Relaxed structures: Mg2SnGeO6

In Mg2SnGeO6, every O atom was replaced by S or Se. Each began in the structure of Mg2SnGeO6, and the atoms and the lattice relaxed within its symmetry.

Mg2SnGeO6 (R3), relaxed in HSE06:
{"group": "R3", "cell": {"a": 5.107, "c": 13.855}, "sites": [["Ge", "3a", 0, 0, 0.3479], ["Mg", "3a", 0, 0, 0.1415], ["Mg", "3a", 0, 0, 0.8576], ["O", "9b", 0.0373, 0.3366, 0.4134], ["O", "9b", 0.0447, 0.67, 0.9216], ["Sn", "3a", 0, 0, 0.6482]]}

Mg2SnGeS6 (R3), relaxed in PBEsol:
{"group": "R3", "cell": {"a": 6.321, "c": 17.168}, "sites": [["Ge", "3a", 0, 0, 0.6545], ["Mg", "3a", 0, 0, 0.1448], ["Mg", "3a", 0, 0, 0.8584], ["S", "9b", 0.009, 0.371, 0.9165], ["S", "9b", 0.043, 0.6689, 0.415], ["Sn", "3a", 0, 0, 0.3476]]}

Mg2SnGeS6 (R3), relaxed in HSE06:
{"group": "R3", "cell": {"a": 6.318, "c": 17.262}, "sites": [["Ge", "3a", 0, 0, 0.345], ["Mg", "3a", 0, 0, 0.1424], ["Mg", "3a", 0, 0, 0.8553], ["S", "9b", 0.0037, 0.7091, 0.2526], ["S", "9b", 0.0365, 0.3411, 0.4155], ["Sn", "3a", 0, 0, 0.6531]]}

Mg2SnGeSe6 (R3), relaxed in PBEsol:
{"group": "R3", "cell": {"a": 6.686, "c": 18.014}, "sites": [["Ge", "3a", 0, 0, 0.6544], ["Mg", "3a", 0, 0, 0.1441], ["Mg", "3a", 0, 0, 0.8593], ["Se", "9b", 0.0119, 0.3721, 0.9151], ["Se", "9b", 0.0435, 0.6694, 0.4165], ["Sn", "3a", 0, 0, 0.3474]]}

Mg2SnGeSe6 (R3), relaxed in HSE06:
{"group": "R3", "cell": {"a": 6.68, "c": 18.152}, "sites": [["Ge", "3a", 0, 0, 0.345], ["Mg", "3a", 0, 0, 0.1418], ["Mg", "3a", 0, 0, 0.8557], ["Se", "9b", 0.004, 0.7095, 0.2513], ["Se", "9b", 0.0375, 0.3441, 0.4167], ["Sn", "3a", 0, 0, 0.6533]]}
